Relaxed structures from a DFT study of Nb on Si's site in Si3N4 (P63/m)

They can include metastable forms and reference structures, such as a clean host or a free molecule. Learned potentials proposed many of the starting structures, and made any amorphous part.

A periodic cell (N96NbSi71, charge -1, atomic moments summing to 1.4 μB), relaxed in r2SCAN:
168
Lattice="0 13.1731 0 11.4083 6.5866 0 -3.8028 6.5866 -11.6244" pbc="T T T"
N -2.399 8.537 -10.899
N 1.02 10.98 -10.901
N 3.792 10.975 -10.896
Si 5.384 11.658 -10.901
Si -2.144 11.756 -10.902
Si 2.409 12.01 -10.902
N 5.178 13.372 -10.903
N -2.272 13.479 -10.908
N 1.337 15.129 -10.908
Si -0.223 15.874 -10.908
Nb 7.085 16.025 -10.9
N 4.918 17.491 -10.899
N -2.792 17.61 -10.9
N 0.002 17.584 -10.903
N 7.654 17.908 -10.894
Si 1.596 18.248 -10.896
Si -1.383 18.631 -10.9
Si 6.198 18.72 -10.896
N 1.399 19.968 -10.891
N 5.184 21.765 -10.892
Si 3.586 22.434 -10.889
Si -1.615 8.116 -9.461
N -1.349 11.237 -9.451
Si 2.177 14.679 -9.458
N 3.757 15.351 -9.456
N 2.451 17.799 -9.455
N -1.402 6.382 -9.433
N 2.787 8.743 -9.441
N 0 8.781 -9.424
Si 0.21 10.49 -9.445
N 6.218 11.211 -9.438
N 2.365 12.956 -9.45
Si 5.126 14.287 -9.402
Si -2.408 14.367 -9.449
N -1.027 15.402 -9.446
Si 4.023 17.049 -9.44
N 6.102 19.599 -9.414
Si 1.369 20.915 -9.438
Si 6.007 21.32 -9.43
N 7.605 21.977 -9.443
Si 7.811 23.697 -9.445
N 6.502 15.191 -9.152
Si -1.377 5.439 -7.989
N -2.401 8.572 -7.964
Si 3.579 9.248 -7.987
N 1.017 10.986 -7.99
N 3.781 10.954 -7.994
Si -2.226 11.647 -8.015
Si 5.369 11.628 -7.976
Si 2.414 12.009 -7.994
N -2.416 13.379 -8.019
N 1.365 15.138 -8.001
Si -0.205 15.866 -8.007
N 7.589 17.542 -7.993
N 0.012 17.576 -7.99
N 4.812 17.573 -7.989
Si 1.607 18.242 -7.995
Si 6.21 18.596 -7.995
N 1.414 19.962 -7.987
N 5.179 21.761 -7.974
N 8.621 24.181 -7.987
N 5.093 13.319 -7.943
Si 7.397 15.798 -7.9
N -1.385 11.202 -6.555
Si 2.215 14.685 -6.556
N -1.025 15.345 -6.578
Si 8.982 20.908 -6.562
N -1.403 6.379 -6.529
Si 1.379 7.735 -6.533
Si -1.582 8.104 -6.527
N 2.784 8.745 -6.534
N 0.008 8.78 -6.522
Si 0.201 10.497 -6.544
Si 7.815 10.499 -6.537
N 6.226 11.191 -6.529
N 2.374 12.96 -6.544
Si 5.178 14.308 -6.524
N 3.804 15.361 -6.545
Si 4.011 17.074 -6.538
N 2.43 17.788 -6.537
N 6.187 19.547 -6.54
Si 6.014 21.275 -6.535
N 7.605 21.954 -6.543
N 6.592 15.312 -6.447
N -0.001 4.381 -5.093
Si 1.59 5.061 -5.085
Si -1.38 5.426 -5.082
N 1.408 6.786 -5.081
N 5.176 8.552 -5.085
Si 3.591 9.254 -5.09
N 1.012 10.997 -5.092
N 3.796 10.969 -5.093
N 8.621 10.998 -5.085
Si 5.388 11.645 -5.077
Si 2.416 12.014 -5.092
N 5.198 13.363 -5.065
N 1.385 15.146 -5.111
N 8.995 15.143 -5.068
Si -0.206 15.835 -5.138
N 4.814 17.579 -5.087
N 7.6 17.554 -5.075
Si 9.19 18.234 -5.1
Si 6.217 18.595 -5.088
N 8.996 19.954 -5.117
Si 7.403 15.832 -5.037
Si 2.219 14.693 -3.651
N -1.015 15.32 -3.726
Si 8.981 20.901 -3.658
N 2.423 4.616 -3.63
N 6.176 6.373 -3.638
Si 1.38 7.738 -3.631
Si 6.011 8.098 -3.635
N 0.004 8.781 -3.626
N 2.78 8.763 -3.639
N 7.601 8.777 -3.642
Si 0.208 10.5 -3.638
Si 7.814 10.49 -3.635
N 6.23 11.196 -3.628
N 2.395 12.968 -3.646
N 9.997 12.961 -3.627
Si 5.183 14.319 -3.623
Si 9.823 14.69 -3.623
N 6.59 15.326 -3.601
N 3.81 15.364 -3.648
Si 4.008 17.08 -3.633
N 10.029 17.783 -3.646
Si -0.207 2.629 -2.273
N -0.012 4.372 -2.176
Si 1.582 5.063 -2.171
Si 6.216 5.423 -2.186
N 1.401 6.797 -2.173
N 5.163 8.55 -2.191
Si 3.594 9.28 -2.198
N 1.016 11.009 -2.188
N 3.813 10.989 -2.193
N 8.616 10.99 -2.184
Si 5.408 11.656 -2.171
Si 2.425 12.027 -2.188
Si 10.015 12.011 -2.173
N 5.214 13.375 -2.17
N 1.4 15.156 -2.211
N 8.985 15.175 -2.184
Si 7.385 15.832 -2.159
N 7.581 17.54 -2.174
N 4.82 17.573 -2.186
Si 9.168 18.215 -2.2
N 8.895 19.908 -2.241
N 10.294 8.615 -1.027
Si 8.926 7.7 -0.78
N 2.779 8.818 -0.751
N 9.908 13.013 -0.752
Si 4.012 3.903 -0.732
N 2.452 4.651 -0.73
N 6.168 6.37 -0.731
Si 1.396 7.784 -0.74
Si 5.978 8.093 -0.731
N 0 8.805 -0.729
N 7.557 8.764 -0.73
Si 0.204 10.524 -0.731
Si 7.825 10.463 -0.734
N 6.253 11.211 -0.714
N 2.4 12.969 -0.742
Si 5.171 14.328 -0.72
Si 2.188 14.703 -0.713
Si 9.811 14.734 -0.731
N 6.589 15.329 -0.709
N 3.802 15.368 -0.747
N 10.02 17.798 -0.739

A periodic cell (N96NbSi71, charge -3), relaxed in r2SCAN:
168
Lattice="0 13.1731 0 11.4083 6.5866 0 -3.8028 6.5866 -11.6244" pbc="T T T"
N 4.87 17.619 -11.053
N 7.648 17.854 -10.96
N -2.386 8.612 -10.869
N 1.026 10.978 -10.906
N 3.781 10.95 -10.897
Si 5.372 11.631 -10.902
Si -2.158 11.717 -10.913
Si 2.414 12.015 -10.894
N 5.159 13.317 -10.932
N -2.285 13.453 -10.903
N 1.338 15.121 -10.891
Si -0.218 15.878 -10.895
N -2.798 17.616 -10.893
N -0.016 17.583 -10.92
Si -1.381 18.635 -10.893
Si 6.214 18.706 -10.927
N 1.392 19.966 -10.906
N 5.189 21.75 -10.894
Si 3.584 22.413 -10.891
Si 1.618 18.225 -10.849
Nb 6.91 16.017 -10.653
Si -1.598 8.135 -9.455
N -1.333 11.239 -9.458
Si 5.252 14.334 -9.491
Si 4.684 16.725 -9.533
N 2.424 17.77 -9.464
N -1.402 6.394 -9.428
N 0.03 8.78 -9.422
Si 0.224 10.485 -9.445
N 6.209 11.19 -9.439
N 2.34 12.954 -9.446
Si -2.407 14.348 -9.442
Si 2.195 14.702 -9.427
N 3.775 15.276 -9.366
N -1.028 15.39 -9.433
N 6.161 19.579 -9.428
Si 1.38 20.89 -9.439
Si 6.02 21.292 -9.434
N 2.798 21.897 -9.441
N 7.612 21.97 -9.441
Si 7.807 23.695 -9.441
N 6.91 14.686 -9.107
Si 1.636 18.214 -8.061
Si -1.369 5.444 -7.988
Si 3.593 9.239 -7.994
N 3.785 10.945 -7.995
N 1.03 10.985 -7.984
N 8.618 11.014 -7.987
Si -2.211 11.612 -8.014
Si 5.363 11.656 -7.986
Si 2.428 12.018 -7.994
N 5.063 13.326 -7.954
N -2.407 13.357 -8.003
N 1.337 15.117 -7.974
Si -0.213 15.871 -7.987
N 7.62 17.46 -8.036
N -0.001 17.574 -7.967
N 4.838 17.561 -7.962
Si 6.239 18.538 -8.022
N 1.412 19.957 -7.978
N 5.186 21.736 -7.982
N -2.266 8.635 -7.914
Si 7.482 15.678 -7.898
N -1.034 15.346 -6.55
Si 3.994 17.085 -6.566
N 6.226 19.527 -6.559
N -1.397 6.384 -6.521
Si 1.408 7.722 -6.535
Si -1.52 8.112 -6.496
N 2.809 8.736 -6.536
N 0.059 8.785 -6.474
Si 0.222 10.501 -6.535
Si 7.806 10.495 -6.548
N -1.363 11.212 -6.538
N 6.218 11.187 -6.537
N 2.372 12.961 -6.532
Si 5.163 14.301 -6.548
Si 2.211 14.691 -6.544
N 6.606 15.284 -6.457
N 3.798 15.367 -6.517
N 2.414 17.785 -6.544
Si 8.984 20.899 -6.547
Si 6.022 21.251 -6.546
N 7.606 21.947 -6.544
N -0.007 4.384 -5.085
Si 1.59 5.055 -5.099
Si -1.383 5.427 -5.084
N 1.417 6.783 -5.075
N 5.182 8.536 -5.091
Si 3.602 9.252 -5.092
N 1.016 11.006 -5.074
N 3.795 10.969 -5.094
N 8.614 11.002 -5.1
Si 5.384 11.653 -5.09
Si 2.419 12.022 -5.082
N 5.19 13.368 -5.069
N 1.377 15.143 -5.09
N 9.011 15.159 -5.062
Si -0.211 15.838 -5.108
Si 7.409 15.831 -5.05
N 4.809 17.585 -5.093
N 7.608 17.552 -5.083
Si 9.197 18.242 -5.09
Si 6.217 18.588 -5.1
N 9.006 19.963 -5.088
Si 7.801 10.5 -3.653
N -1.012 15.337 -3.677
N 2.423 4.621 -3.634
N 6.189 6.372 -3.643
Si 1.385 7.744 -3.632
Si 6.013 8.096 -3.632
N 0.008 8.79 -3.611
N 2.784 8.768 -3.641
N 7.6 8.782 -3.644
Si 0.207 10.509 -3.625
N 6.211 11.194 -3.64
N 2.39 12.978 -3.634
N 9.996 12.974 -3.638
Si 5.178 14.329 -3.632
Si 2.212 14.706 -3.628
Si 9.826 14.698 -3.617
N 6.594 15.333 -3.608
N 3.806 15.375 -3.642
Si 4.008 17.09 -3.642
N 10.03 17.797 -3.632
Si 8.989 20.913 -3.622
Si -0.209 2.665 -2.21
N -0.01 4.4 -2.203
Si 1.583 5.073 -2.179
Si 6.219 5.432 -2.183
N 1.414 6.806 -2.177
N 5.159 8.546 -2.188
Si 3.591 9.282 -2.19
N 1.011 11.02 -2.177
N 3.789 10.994 -2.205
N 8.595 11.021 -2.224
Si 5.381 11.664 -2.181
Si 2.415 12.043 -2.171
Si 10.01 12.022 -2.184
N 5.2 13.383 -2.183
N 1.391 15.169 -2.187
N 8.987 15.185 -2.184
Si 7.388 15.846 -2.163
N 4.827 17.578 -2.192
N 7.593 17.558 -2.176
Si 9.179 18.25 -2.18
N 8.948 19.952 -2.188
N 10.31 8.73 -0.913
Si 7.775 10.507 -0.775
N 9.956 13.034 -0.779
N 3.801 15.375 -0.752
Si 4.016 3.906 -0.736
N 2.463 4.661 -0.746
N 6.167 6.375 -0.729
Si 1.4 7.774 -0.731
Si 8.955 7.77 -0.7
Si 5.984 8.104 -0.716
N 0.012 8.807 -0.723
N 2.783 8.807 -0.743
N 7.549 8.794 -0.734
Si 0.208 10.524 -0.721
N 6.199 11.21 -0.742
N 2.381 12.99 -0.729
Si 5.162 14.324 -0.721
Si 2.171 14.734 -0.673
Si 9.822 14.738 -0.735
N 6.589 15.325 -0.72
N 10.017 17.769 -0.736

A periodic cell (N96NbSi71, charge -2, atomic moments summing to 0.8 μB), relaxed in r2SCAN:
168
Lattice="0 13.1731 0 11.4083 6.5866 0 -3.8028 6.5866 -11.6244" pbc="T T T"
N -2.415 8.539 -10.897
N 3.766 10.926 -10.894
N 1.014 10.976 -10.898
Si 5.362 11.588 -10.899
Si -2.169 11.724 -10.898
Si 2.412 12.001 -10.9
N 5.121 13.265 -10.905
N -2.277 13.458 -10.9
N 1.342 15.131 -10.906
Si -0.218 15.87 -10.906
Nb 6.996 15.978 -10.892
N 4.894 17.518 -10.902
N -2.795 17.604 -10.897
N -0.005 17.583 -10.902
N 7.631 17.872 -10.893
Si 1.589 18.249 -10.899
Si -1.391 18.632 -10.898
Si 6.2 18.707 -10.894
N 1.387 19.968 -10.894
N 5.184 21.747 -10.889
Si 3.575 22.397 -10.887
Si 5.19 14.374 -9.552
Si -1.623 8.124 -9.463
N 2.354 12.952 -9.452
Si 2.19 14.679 -9.456
N 2.443 17.81 -9.454
N -1.408 6.384 -9.43
N -0.002 8.781 -9.426
Si 0.206 10.49 -9.442
N -1.355 11.234 -9.443
N 6.211 11.171 -9.437
Si -2.404 14.354 -9.442
N -1.025 15.395 -9.446
N 3.751 15.367 -9.441
Si 4.015 17.055 -9.448
N 6.114 19.593 -9.411
Si 1.36 20.91 -9.436
Si 6.012 21.309 -9.426
N 2.787 21.893 -9.431
N 7.612 21.966 -9.44
Si 7.809 23.687 -9.441
N 6.614 15.112 -9.105
Si -1.379 5.441 -7.988
Si 3.587 9.248 -7.987
N 1.022 10.984 -7.988
N 3.786 10.954 -7.997
N 8.62 11.009 -7.986
Si -2.217 11.651 -8
Si 5.367 11.668 -7.995
Si 2.422 12.012 -7.997
N 5.092 13.346 -7.998
N -2.408 13.382 -8.001
N 1.363 15.135 -8
Si -0.204 15.862 -8.007
N 7.602 17.546 -7.973
N 0.009 17.575 -7.99
N 4.816 17.575 -7.995
Si 1.603 18.242 -7.994
Si 6.219 18.591 -7.994
N 1.405 19.961 -7.981
N 5.182 21.753 -7.972
N -2.353 8.598 -7.942
Si 7.44 15.799 -7.878
Si 5.191 14.308 -6.576
Si 2.224 14.687 -6.561
N -1.022 15.348 -6.577
N -1.399 6.378 -6.524
Si 1.391 7.735 -6.529
Si -1.557 8.107 -6.515
N 2.796 8.743 -6.532
N 0.028 8.784 -6.504
Si 0.209 10.502 -6.538
Si 7.807 10.504 -6.538
N -1.374 11.212 -6.538
N 6.223 11.201 -6.542
N 2.374 12.96 -6.544
N 3.811 15.364 -6.548
Si 4.019 17.073 -6.544
N 2.436 17.79 -6.539
N 6.194 19.547 -6.536
Si 8.985 20.911 -6.541
Si 6.018 21.274 -6.533
N 7.606 21.958 -6.538
N 6.605 15.318 -6.44
N 0.007 4.384 -5.099
Si 1.597 5.061 -5.085
Si -1.377 5.424 -5.079
N 1.416 6.787 -5.077
N 5.183 8.553 -5.082
Si 3.599 9.256 -5.087
N 1.016 10.999 -5.083
N 3.802 10.971 -5.095
N 8.621 11.002 -5.085
Si 5.392 11.656 -5.091
Si 2.421 12.015 -5.093
N 5.206 13.372 -5.089
N 1.396 15.149 -5.115
N 9.007 15.148 -5.062
Si -0.198 15.835 -5.141
N 4.822 17.582 -5.09
N 7.61 17.557 -5.064
Si 9.197 18.247 -5.082
Si 6.226 18.597 -5.084
N 9.001 19.965 -5.091
Si 7.412 15.835 -5.033
Si 2.238 14.697 -3.659
N -1.004 15.329 -3.732
N 3.827 15.367 -3.662
N 2.435 4.62 -3.632
N 6.179 6.374 -3.635
Si 1.384 7.741 -3.627
Si 6.021 8.1 -3.629
N 0.008 8.785 -3.617
N 2.783 8.767 -3.639
N 7.607 8.781 -3.638
Si 0.204 10.506 -3.63
Si 7.814 10.492 -3.633
N 6.228 11.201 -3.635
N 2.4 12.969 -3.647
N 10.002 12.963 -3.627
Si 5.195 14.32 -3.642
Si 9.828 14.69 -3.616
N 6.602 15.325 -3.599
Si 4.019 17.082 -3.635
N 10.031 17.796 -3.629
Si 8.993 20.901 -3.605
Si -0.169 2.637 -2.292
N -0.001 4.381 -2.196
Si 1.59 5.064 -2.174
Si 6.224 5.426 -2.178
N 1.412 6.798 -2.172
N 5.161 8.547 -2.19
Si 3.596 9.278 -2.194
N 1.017 11.01 -2.182
N 3.809 10.988 -2.193
N 8.614 10.995 -2.183
Si 5.402 11.659 -2.179
Si 2.424 12.03 -2.185
Si 10.02 12.007 -2.172
N 5.204 13.376 -2.184
N 1.438 15.176 -2.226
N 8.989 15.167 -2.179
Si 7.392 15.834 -2.155
N 7.588 17.542 -2.166
N 4.825 17.572 -2.184
Si 9.169 18.253 -2.177
N 8.901 19.936 -2.183
N 10.378 8.575 -1.067
N 9.921 13.007 -0.753
Si 4.011 3.903 -0.729
N 2.449 4.648 -0.73
N 6.157 6.366 -0.725
Si 1.402 7.771 -0.73
Si 5.988 8.091 -0.731
N 0.008 8.793 -0.723
N 2.781 8.812 -0.747
N 7.548 8.781 -0.741
Si 0.204 10.514 -0.728
Si 7.814 10.47 -0.73
N 6.242 11.222 -0.72
N 2.393 12.972 -0.741
Si 5.162 14.323 -0.729
Si 2.179 14.712 -0.707
Si 9.817 14.725 -0.727
N 6.59 15.306 -0.715
N 3.8 15.368 -0.745
N 10.016 17.759 -0.735
Si 8.982 7.784 -0.634

A periodic cell (N96NbSi71, atomic moments summing to 0.8 μB), relaxed in r2SCAN:
168
Lattice="0 13.1731 0 11.4083 6.5866 0 -3.8028 6.5866 -11.6244" pbc="T T T"
N -2.391 8.486 -10.899
N 1.014 10.987 -10.899
N 3.802 10.985 -10.895
Si -2.169 11.727 -10.902
Si 5.398 11.658 -10.897
Si 2.411 12.01 -10.9
N -2.33 13.445 -10.904
N 5.233 13.393 -10.9
N 1.342 15.128 -10.905
Si -0.223 15.864 -10.909
Nb 7.164 15.885 -10.897
N 4.906 17.485 -10.896
N -2.788 17.604 -10.899
N 0.006 17.574 -10.901
N 7.622 17.79 -10.895
Si 1.596 18.247 -10.894
Si -1.378 18.617 -10.898
Si 6.193 18.692 -10.894
N 1.403 19.968 -10.889
N 5.183 21.758 -10.89
Si 3.591 22.441 -10.886
N -1.37 11.219 -9.45
Si 2.176 14.679 -9.455
N -1.026 15.384 -9.451
N 3.758 15.354 -9.451
N 2.448 17.799 -9.451
N -1.397 6.371 -9.43
Si -1.591 8.093 -9.439
N -0.001 8.782 -9.429
N 2.785 8.755 -9.44
Si 0.205 10.495 -9.444
N 6.226 11.211 -9.437
N 2.382 12.958 -9.449
Si 5.112 14.292 -9.396
Si -2.416 14.359 -9.448
Si 4.017 17.058 -9.435
N 6.134 19.587 -9.422
Si 1.378 20.916 -9.438
Si 6.007 21.312 -9.43
N 7.603 21.973 -9.441
Si 7.815 23.69 -9.443
N 6.464 15.306 -9.178
Si -1.375 5.428 -7.983
N -2.425 8.555 -7.971
Si 3.583 9.253 -7.985
N 1.013 10.993 -7.993
N 3.788 10.962 -7.992
Si 5.378 11.629 -7.975
Si -2.218 11.658 -8.002
Si 2.415 12.01 -7.993
N -2.403 13.383 -8.012
N 1.364 15.135 -7.999
Si -0.209 15.858 -8.008
N 0.013 17.568 -7.99
N 4.815 17.577 -7.986
N 7.596 17.561 -7.978
Si 1.604 18.243 -7.992
Si 6.209 18.607 -7.986
N 1.414 19.964 -7.988
N 5.177 21.752 -7.976
N 8.624 24.176 -7.986
N 5.141 13.334 -7.949
Si 7.398 15.841 -7.875
Si 2.214 14.685 -6.554
N -1.024 15.347 -6.574
Si 8.983 20.913 -6.557
N -1.405 6.378 -6.53
Si 1.379 7.738 -6.535
Si -1.588 8.102 -6.524
N 0.001 8.779 -6.529
N 2.782 8.752 -6.534
Si 0.203 10.497 -6.542
Si 7.816 10.498 -6.535
N -1.382 11.201 -6.55
N 6.228 11.193 -6.527
N 2.384 12.961 -6.545
Si 5.178 14.312 -6.514
N 3.805 15.362 -6.545
Si 4.011 17.077 -6.534
N 2.43 17.788 -6.537
N 6.187 19.552 -6.534
Si 6.013 21.28 -6.532
N 7.605 21.955 -6.539
N 6.587 15.325 -6.449
N 0 4.386 -5.094
Si 1.591 5.065 -5.086
Si -1.382 5.428 -5.081
N 1.407 6.789 -5.082
N 5.176 8.554 -5.082
Si 3.591 9.256 -5.087
N 1.013 10.996 -5.091
N 3.797 10.971 -5.09
N 8.622 10.998 -5.082
Si 5.389 11.645 -5.075
Si 2.417 12.014 -5.092
N 5.202 13.366 -5.062
N 1.382 15.144 -5.108
N 8.988 15.144 -5.068
Si -0.204 15.842 -5.139
N 4.817 17.579 -5.084
N 7.601 17.557 -5.071
Si 9.192 18.235 -5.096
Si 6.218 18.599 -5.083
N 9.003 19.957 -5.112
Si 7.4 15.838 -5.03
Si 2.214 14.688 -3.651
N -1.019 15.33 -3.72
Si 8.981 20.903 -3.659
N 2.424 4.617 -3.631
N 6.185 6.375 -3.633
Si 1.38 7.741 -3.632
Si 6.011 8.1 -3.632
N 0.003 8.781 -3.628
N 2.78 8.763 -3.637
N 7.604 8.776 -3.636
Si 0.209 10.498 -3.637
Si 7.813 10.493 -3.633
N 6.231 11.197 -3.625
N 2.394 12.964 -3.644
N 9.994 12.965 -3.628
Si 5.18 14.32 -3.617
Si 9.822 14.693 -3.622
N 6.586 15.332 -3.597
N 3.804 15.365 -3.639
Si 4.008 17.081 -3.632
N 10.03 17.782 -3.644
Si -0.206 2.67 -2.295
N -0.006 4.39 -2.189
Si 1.589 5.074 -2.178
Si 6.217 5.423 -2.183
N 1.405 6.799 -2.175
N 5.164 8.547 -2.187
Si 3.592 9.271 -2.193
N 1.017 11.003 -2.187
N 3.814 10.981 -2.189
N 8.618 10.991 -2.181
Si 5.405 11.655 -2.17
Si 2.427 12.014 -2.191
Si 10.014 12.02 -2.176
N 5.213 13.375 -2.165
N 1.378 15.142 -2.203
N 8.983 15.166 -2.179
Si 7.388 15.838 -2.156
N 7.589 17.548 -2.172
N 4.815 17.579 -2.182
Si 9.179 18.215 -2.195
N 8.942 19.922 -2.226
N 10.267 8.72 -0.994
Si 8.915 7.706 -0.78
Si 4.008 3.908 -0.73
N 2.433 4.634 -0.728
N 6.184 6.372 -0.728
Si 1.388 7.773 -0.737
Si 5.977 8.092 -0.73
N -0.002 8.799 -0.727
N 2.778 8.799 -0.744
N 7.56 8.768 -0.728
Si 0.209 10.517 -0.729
Si 7.819 10.472 -0.733
N 6.251 11.212 -0.713
N 2.405 12.957 -0.743
N 9.938 13 -0.74
Si 5.18 14.328 -0.717
Si 2.213 14.679 -0.735
Si 9.811 14.725 -0.726
N 6.587 15.34 -0.706
N 3.802 15.368 -0.74
N 10.028 17.798 -0.734

A periodic cell (N96NbSi71, charge -4, atomic moments summing to 0.7 μB), relaxed in r2SCAN:
168
Lattice="0 13.1731 0 11.4083 6.5866 0 -3.8028 6.5866 -11.6244" pbc="T T T"
N -3.159 6.839 -10.884
N 1.039 10.999 -10.905
N 3.821 10.981 -10.901
Si -2.223 11.654 -10.899
Si 5.413 11.702 -10.901
Si 2.435 12.016 -10.911
N -2.344 13.413 -10.903
N 5.132 13.412 -10.901
N 1.287 15.149 -10.92
Nb 7.811 15.186 -10.895
Si -0.281 15.978 -10.914
N -2.742 17.451 -10.898
N 4.804 17.598 -10.899
N 7.675 17.57 -10.89
N -0.089 17.663 -10.905
Si 1.502 18.264 -10.899
Si 6.3 18.508 -10.889
Si -1.716 18.92 -10.895
N 1.422 20.002 -10.896
N 5.176 21.716 -10.88
Si 3.593 22.431 -10.888
N 2.374 12.967 -9.464
Si -2.412 14.339 -9.455
Si 2.154 14.697 -9.491
N 3.724 15.376 -9.462
Si 4.001 17.085 -9.46
N 2.405 17.801 -9.459
Si 7.826 23.664 -9.453
Si -1.684 8.201 -9.381
N 0.004 8.827 -9.381
N 2.781 8.758 -9.441
Si 0.219 10.513 -9.446
N 6.235 11.209 -9.446
N -1.329 11.269 -9.438
Si 5.136 14.363 -9.412
N -1.039 15.386 -9.449
N 6.199 19.533 -9.448
Si 1.335 20.928 -9.438
Si 6.015 21.245 -9.44
N 7.593 21.944 -9.422
N -1.233 6.455 -9.331
N 6.397 15.414 -9.213
Si -1.337 5.461 -7.982
Si 3.593 9.246 -8.002
N 1.034 11.002 -7.983
N 3.805 10.958 -8.007
Si -2.21 11.653 -8.001
Si 5.392 11.651 -7.997
Si 2.433 12.013 -8.014
N 5.141 13.349 -7.968
N -2.39 13.386 -7.998
N 1.347 15.12 -8.024
Si 7.401 15.833 -7.962
Si -0.219 15.859 -8.011
N 4.789 17.625 -7.994
Si 1.599 18.246 -7.999
Si 6.231 18.588 -8.003
N 1.444 19.972 -7.978
N 5.178 21.713 -7.987
N 8.64 24.191 -7.993
N 0.02 17.556 -7.949
N 7.615 17.57 -7.942
N -2.421 8.578 -7.796
N 2.408 12.959 -6.568
Si 2.225 14.684 -6.603
N -1.024 15.352 -6.565
N 3.812 15.369 -6.572
Si 4.017 17.087 -6.552
Si 8.99 20.917 -6.551
N -1.373 6.366 -6.481
Si 1.391 7.738 -6.534
N 0.02 8.78 -6.484
N 2.797 8.755 -6.54
Si 0.217 10.495 -6.54
Si 7.833 10.512 -6.547
N -1.354 11.224 -6.536
N 6.238 11.2 -6.543
Si 5.206 14.335 -6.543
N 6.594 15.352 -6.458
N 2.433 17.79 -6.536
N 6.205 19.552 -6.541
Si 6.024 21.273 -6.541
N 7.61 21.964 -6.537
Si -1.573 8.088 -6.444
N 1.39 15.132 -5.178
N 0.017 4.375 -5.078
Si 1.6 5.06 -5.083
Si -1.362 5.416 -5.053
N 1.422 6.788 -5.08
N 5.184 8.548 -5.089
Si 3.602 9.258 -5.097
N 1.029 10.995 -5.087
N 3.814 10.968 -5.122
N 8.625 11.003 -5.078
Si 5.401 11.655 -5.092
Si 2.434 12.011 -5.115
N 5.224 13.374 -5.085
Si -0.195 15.83 -5.12
N 4.827 17.591 -5.098
N 7.621 17.56 -5.06
Si 9.208 18.245 -5.088
Si 6.238 18.598 -5.094
N 9.005 19.966 -5.101
N 9 15.139 -4.995
Si 7.416 15.837 -5.043
N 2.784 8.765 -3.654
N 2.428 12.955 -3.688
Si 2.232 14.679 -3.73
N -1.018 15.342 -3.707
N 3.826 15.368 -3.695
N 2.449 4.631 -3.636
N 6.2 6.378 -3.646
Si 1.387 7.739 -3.629
Si 6.019 8.102 -3.633
N 0.011 8.786 -3.606
N 7.605 8.786 -3.636
Si 0.227 10.508 -3.621
Si 7.815 10.503 -3.625
N 6.228 11.199 -3.64
N 10.018 12.956 -3.601
Si 5.2 14.327 -3.634
Si 9.833 14.678 -3.573
N 6.599 15.347 -3.598
Si 4.023 17.083 -3.642
N 10.047 17.798 -3.633
Si 8.998 20.921 -3.64
N 1.384 15.167 -2.378
Si -0.205 2.654 -2.207
N 0.01 4.39 -2.21
Si 1.594 5.06 -2.173
Si 6.237 5.432 -2.189
N 1.422 6.796 -2.183
N 5.148 8.534 -2.202
Si 3.582 9.276 -2.197
N 1.036 11.015 -2.177
N 3.819 10.973 -2.24
N 8.589 11.032 -2.179
Si 5.398 11.662 -2.175
Si 2.461 12.05 -2.187
N 5.245 13.386 -2.188
N 7.61 17.55 -2.172
N 4.837 17.594 -2.201
Si 9.195 18.242 -2.18
N 8.931 19.939 -2.213
Si 10.035 11.994 -2.148
N 8.982 15.128 -2.138
Si 7.397 15.835 -2.146
N 10.203 8.817 -0.954
Si 8.935 7.774 -0.766
N 2.765 8.8 -0.757
N 2.558 13.041 -0.836
Si 2.117 14.79 -0.793
N 3.807 15.413 -0.796
Si 4.022 3.927 -0.737
N 2.473 4.679 -0.735
N 6.175 6.382 -0.738
Si 1.392 7.751 -0.727
Si 5.955 8.112 -0.726
N -0.011 8.768 -0.735
N 7.524 8.79 -0.732
Si 0.221 10.489 -0.718
Si 7.801 10.499 -0.713
N 6.205 11.214 -0.717
N 10.003 12.943 -0.704
Si 5.139 14.343 -0.727
Si 9.819 14.656 -0.695
N 6.583 15.348 -0.709
N 10.04 17.8 -0.731
